Relaxed structures: MgNSe3

The amount of O in MgNSe3 was varied, by putting it in place of one N atom in cells of 40 and 20 atoms. In each cell the atoms and the lattice relaxed.

O substituting for N in MgNSe3 (R-3), 12.5% O, relaxed in PBE+D3(BJ) (VASP):
{"group": "R3", "cell": {"a": 11.881, "c": 19.506}, "sites": [["Mg", "3a", 0, 0, 0.1867], ["Mg", "3a", 0, 0, 0.8134], ["Mg", "9b", 0.0027, 0.4997, 0.1898], ["Mg", "9b", 0.1671, 0.3349, 0.1448], ["N", "3a", 0, 0, 0.5797], ["N", "9b", 0.1627, 0.827, 0.7611], ["N", "9b", 0.1667, 0.8332, 0.9042], ["O", "3a", 0, 0, 0.4282], ["Se", "9b", 0.0009, 0.3, 0.7466], ["Se", "9b", 0.0039, 0.1996, 0.2527], ["Se", "9b", 0.0042, 0.6994, 0.2528], ["Se", "9b", 0.029, 0.1634, 0.9196], ["Se", "9b", 0.0391, 0.8554, 0.4132], ["Se", "9b", 0.1357, 0.675, 0.4112], ["Se", "9b", 0.1601, 0.1358, 0.0782], ["Se", "9b", 0.1717, 0.0349, 0.5897]]}

O substituting for N in MgNSe3 (R-3), 25% O, relaxed in PBE+D3(BJ) (VASP):
20
Lattice="-5.9188 0 0 -2.9594 -5.1258 0 0 3.4172 13.1963" pbc="T T T"
Se -3.585 -3.456 1.534
Se -1.133 -1.377 1.534
Se -4.16 -0.293 1.534
N -2.959 -1.709 1.849
Mg -5.919 -3.417 2.808
Mg -5.919 0 3.64
N -2.959 -1.709 4.662
Se -7.666 -3.128 4.92
Se -4.795 -2.048 4.92
Se -2.336 0.051 4.92
Se -6.527 -1.924 8.191
Se -3.948 0.436 8.191
Se -1.363 1.489 8.191
O -5.919 0 8.436
Mg -2.959 -1.709 9.633
Mg -2.959 1.709 10.438
N -5.919 0 11.435
Se -4.714 -1.416 11.71
Se -7.748 -0.335 11.71
Se -5.295 1.752 11.71
